Crystal record: Y2FePt3Si4 (P-4m2)

The starting structure is a calculated one from the Alexandria database (agm004514248).

How was it computed?
Structure relaxed by r2SCAN in our DFT code. Relaxed separately: the hybrid HSE06 (our DFT code), PBEsol (our DFT code) and the machine-learned potential SevenNet-l3i5.

Computing times, on virtual CPUs of a shared AMD EPYC server
Method | k-points | One run
r2SCAN (our DFT code) | 9×9×4 | 84 s on 1 CPU
PBEsol (our DFT code) | 9×9×4 | 65 s on 1 CPU
v2-sregTM (VASP) | 9×9×4 | not given
r2SCAN+rVV10 (our DFT code) | 9×9×4 | 57 s on 1 CPU
HSE06 (our DFT code) | 9×9×4 | 62 s on 8 CPUs
SevenNet-l3i5 | n/a | under 1 s on 1 CPU
PBEsol+DMFT (w2dynamics) | 8×8×4 | not given
One run is the wall time to compute the 10-atom cell from scratch, at fixed geometry with those k-points, plus any analysis of its bands, orbitals and charges, which differs between methods. DMFT's k-points and times are for primitive cells, which can have fewer atoms, and one run covers its bands and all the iterations of its loop.

The properties listed below are for a state with no moment on Fe. HSE06 tends to make a metal's bands too wide and its moments too large, so a GGA is often nearer to measurement. The density of states is a broadened average over interpolated bands, and can be 20% or more from the value at the Fermi level itself.

Where are the atoms?
The crystal is tetragonal (P-4m2). Its primitive cell in extended XYZ format, in Å:
10
Lattice="4.068 0 0 0 4.068 0 0 0 9.9803" pbc="T T T"
Si 2.034 2.034 4.99
Si 0 0 4.99
Si 0 2.034 8.719
Si 2.034 0 1.261
Fe 0 0 0
Y 0 2.034 2.455
Y 2.034 0 7.525
Pt 2.034 2.034 0
Pt 0 2.034 6.295
Pt 2.034 0 3.685

What does the calculation predict?
Property | r2SCAN | HSE06 | PBEsol | SevenNet-l3i5
Formation energy (eV/atom) | −1.020 | −1.010 | −1.060 | −1.011
Volume per atom (Å³) | 16.52 | 16.41 | 16.27 | 16.70
Bulk modulus (GPa) | 169 | 169 | 171 | 154
Density of states at E_F (states/eV per atom) | 0.35 | 0.29 | 0.41 | n/a
Shear modulus (GPa) | 73 | 75 | 69 | 41
Debye temperature from elasticity (K) | 365 | 371 | 356 | 278
Highest phonon at Γ (cm⁻¹) | n/a | 425 | 425 | 392

It has no band gap in r2SCAN. It has none in HSE06 either. Dynamical mean-field theory (PBEsol+DMFT in w2dynamics; U = 6.6 eV and J = 0.82 eV on Fe d) describes the paramagnet at 600 K. Such results depend on U and J. The paramagnet is a Fermi liquid. It has a mass enhancement of 1.3 and no large unscreened d moment.

What is known of its stability?
At 0 K, PBEsol finds no imaginary vibration at the zone centre.